Relaxed structures: PtCu4Al2

A uniaxial stress strained PtCu4Al2 along [0001]. Positive strain is tensile. The atoms and the rest of the lattice relaxed, so that the only stress is the imposed one.

PtCu4Al2 (R3m), relaxed in PBE (SIESTA):
{"group": "R3m", "cell": {"a": 2.73, "c": 44.298}, "sites": [["Al", "3a", 0, 0, 0.2875], ["Al", "3a", 0, 0, 0.5677], ["Cu", "3a", 0, 0, 0.143], ["Cu", "3a", 0, 0, 0.4314], ["Cu", "3a", 0, 0, 0.855], ["Cu", "3a", 0, 0, 0.9998], ["Pt", "3a", 0, 0, 0.7156]]}

PtCu4Al2 (R3m), -1.6% uniaxial strain along [0001], relaxed in PBEsol (VASP):
{"group": "R3m", "cell": {"a": 2.717, "c": 42.949}, "sites": [["Al", "3a", 0, 0, 0.4327], ["Al", "3a", 0, 0, 0.7123], ["Cu", "3a", 0, 0, 0.1453], ["Cu", "3a", 0, 0, 0.5685], ["Cu", "3a", 0, 0, 0.8572], ["Cu", "3a", 0, 0, 0], ["Pt", "3a", 0, 0, 0.2841]]}

PtCu4Al2 (R3m), -1.6% uniaxial strain along [0001], relaxed in PBE (SIESTA):
{"group": "R3m", "cell": {"a": 2.742, "c": 43.59}, "sites": [["Al", "3a", 0, 0, 0.2873], ["Al", "3a", 0, 0, 0.5678], ["Cu", "3a", 0, 0, 0.1431], ["Cu", "3a", 0, 0, 0.4315], ["Cu", "3a", 0, 0, 0.8552], ["Cu", "3a", 0, 0, 0.9996], ["Pt", "3a", 0, 0, 0.7156]]}

PtCu4Al2 (R3m), -0.8% uniaxial strain along [0001], relaxed in PBEsol (VASP):
{"group": "R3m", "cell": {"a": 2.71, "c": 43.299}, "sites": [["Al", "3a", 0, 0, 0.4327], ["Al", "3a", 0, 0, 0.7122], ["Cu", "3a", 0, 0, 0.1454], ["Cu", "3a", 0, 0, 0.5685], ["Cu", "3a", 0, 0, 0.8573], ["Cu", "3a", 0, 0, 0.9998], ["Pt", "3a", 0, 0, 0.284]]}

PtCu4Al2 (R3m), -0.8% uniaxial strain along [0001], relaxed in PBE (SIESTA):
{"group": "R3m", "cell": {"a": 2.736, "c": 43.944}, "sites": [["Al", "3a", 0, 0, 0.4323], ["Al", "3a", 0, 0, 0.7126], ["Cu", "3a", 0, 0, 0.0003], ["Cu", "3a", 0, 0, 0.1449], ["Cu", "3a", 0, 0, 0.5686], ["Cu", "3a", 0, 0, 0.8569], ["Pt", "3a", 0, 0, 0.2844]]}

PtCu4Al2 (R3m), +0.8% uniaxial strain along [0001], relaxed in PBEsol (VASP):
{"group": "R3m", "cell": {"a": 2.698, "c": 43.997}, "sites": [["Al", "3a", 0, 0, 0.2881], ["Al", "3a", 0, 0, 0.5671], ["Cu", "3a", 0, 0, 0.0005], ["Cu", "3a", 0, 0, 0.1425], ["Cu", "3a", 0, 0, 0.4314], ["Cu", "3a", 0, 0, 0.8543], ["Pt", "3a", 0, 0, 0.7161]]}

PtCu4Al2 (R3m), +0.8% uniaxial strain along [0001], relaxed in PBE (SIESTA):
{"group": "R3m", "cell": {"a": 2.723, "c": 44.653}, "sites": [["Al", "3a", 0, 0, 0.2876], ["Al", "3a", 0, 0, 0.5676], ["Cu", "3a", 0, 0, 0.1429], ["Cu", "3a", 0, 0, 0.4313], ["Cu", "3a", 0, 0, 0.8549], ["Cu", "3a", 0, 0, 0], ["Pt", "3a", 0, 0, 0.7157]]}

PtCu4Al2 (R3m), +1.6% uniaxial strain along [0001], relaxed in PBEsol (VASP):
{"group": "R3m", "cell": {"a": 2.692, "c": 44.346}, "sites": [["Al", "3a", 0, 0, 0.4329], ["Al", "3a", 0, 0, 0.7118], ["Cu", "3a", 0, 0, 0.1458], ["Cu", "3a", 0, 0, 0.5687], ["Cu", "3a", 0, 0, 0.8576], ["Cu", "3a", 0, 0, 0.9993], ["Pt", "3a", 0, 0, 0.2839]]}

PtCu4Al2 (R3m), +1.6% uniaxial strain along [0001], relaxed in PBE (SIESTA):
{"group": "R3m", "cell": {"a": 2.717, "c": 45.007}, "sites": [["Al", "3a", 0, 0, 0.2877], ["Al", "3a", 0, 0, 0.5676], ["Cu", "3a", 0, 0, 0.0001], ["Cu", "3a", 0, 0, 0.1429], ["Cu", "3a", 0, 0, 0.4313], ["Cu", "3a", 0, 0, 0.8547], ["Pt", "3a", 0, 0, 0.7157]]}

PtCu4Al2 (R3m), +1.6% uniaxial strain along [0001], other dimensions held, relaxed in PBEsol (VASP):
{"group": "R3m", "cell": {"a": 2.704, "c": 44.346}, "sites": [["Al", "3a", 0, 0, 0.433], ["Al", "3a", 0, 0, 0.7117], ["Cu", "3a", 0, 0, 0.1459], ["Cu", "3a", 0, 0, 0.5687], ["Cu", "3a", 0, 0, 0.8576], ["Cu", "3a", 0, 0, 0.9992], ["Pt", "3a", 0, 0, 0.2839]]}

PtCu4Al2 (R3m), +1.6% uniaxial strain along [0001], other dimensions held, relaxed in PBE (SIESTA):
{"group": "R3m", "cell": {"a": 2.73, "c": 45.007}, "sites": [["Al", "3a", 0, 0, 0.2877], ["Al", "3a", 0, 0, 0.5675], ["Cu", "3a", 0, 0, 0.0002], ["Cu", "3a", 0, 0, 0.1428], ["Cu", "3a", 0, 0, 0.4313], ["Cu", "3a", 0, 0, 0.8547], ["Pt", "3a", 0, 0, 0.7157]]}
